Relaxed structures: Si2GeO6

In Si2GeO6, every Ge atom was replaced by Ti or Sn. Each began in the structure of Si2GeO6, and the atoms and the lattice relaxed within its symmetry.

Si2GeO6 (C2), relaxed in rev-vdW-DF2 (CP2K):
{"group": "C2", "cell": {"a": 8.582, "b": 4.857, "c": 5.501, "beta": 90.55}, "sites": [["Ge", "2a", 0, 0.5417, 0], ["O", "4c", 0.0571, 0.3326, 0.7545], ["O", "4c", 0.1504, 0.7567, 0.1076], ["O", "4c", 0.2111, 0.9118, 0.5671], ["Si", "4c", 0.2276, 0.2281, 0.6625]]}

TiSi2O6 (C2), relaxed in rev-vdW-DF2 (CP2K):
{"group": "C2", "cell": {"a": 9.263, "b": 4.865, "c": 5.599, "beta": 90.75}, "sites": [["O", "4c", 0.0833, 0.6701, 0.7241], ["O", "4c", 0.1362, 0.2386, 0.3572], ["O", "4c", 0.2231, 0.0947, 0.9194], ["Si", "4c", 0.2362, 0.7721, 0.8402], ["Ti", "2b", 0, 0.4491, 0.5]]}

SnSi2O6 (C2), relaxed in rev-vdW-DF2 (CP2K):
{"group": "C2", "cell": {"a": 9.123, "b": 4.796, "c": 5.672, "beta": 90.84}, "sites": [["O", "4c", 0.0638, 0.3134, 0.7402], ["O", "4c", 0.1556, 0.7911, 0.1297], ["O", "4c", 0.226, 0.8941, 0.5851], ["Si", "4c", 0.2271, 0.2256, 0.6555], ["Sn", "2a", 0, 0.5516, 0]]}

TiSi2O6 (C2), held on the lattice of Si2GeO6, relaxed in PBEsol (VASP):
{"group": "C2", "cell": {"a": 8.666, "b": 4.932, "c": 5.511, "beta": 90.65}, "sites": [["O", "4c", 0.0591, 0.3309, 0.7519], ["O", "4c", 0.1533, 0.754, 0.1168], ["O", "4c", 0.2134, 0.9145, 0.5672], ["Si", "4c", 0.2254, 0.2281, 0.6559], ["Ti", "2a", 0, 0.5449, 0]]}

TiSi2O6 (C2), held on the lattice of Si2GeO6, relaxed in rev-vdW-DF2 (CP2K):
{"group": "C2", "cell": {"a": 8.583, "b": 4.856, "c": 5.5, "beta": 90.54}, "sites": [["O", "4c", 0.0545, 0.3316, 0.7471], ["O", "4c", 0.1559, 0.7664, 0.1153], ["O", "4c", 0.2126, 0.9013, 0.5767], ["Si", "4c", 0.2234, 0.2249, 0.6555], ["Ti", "2a", 0, 0.5517, 0]]}
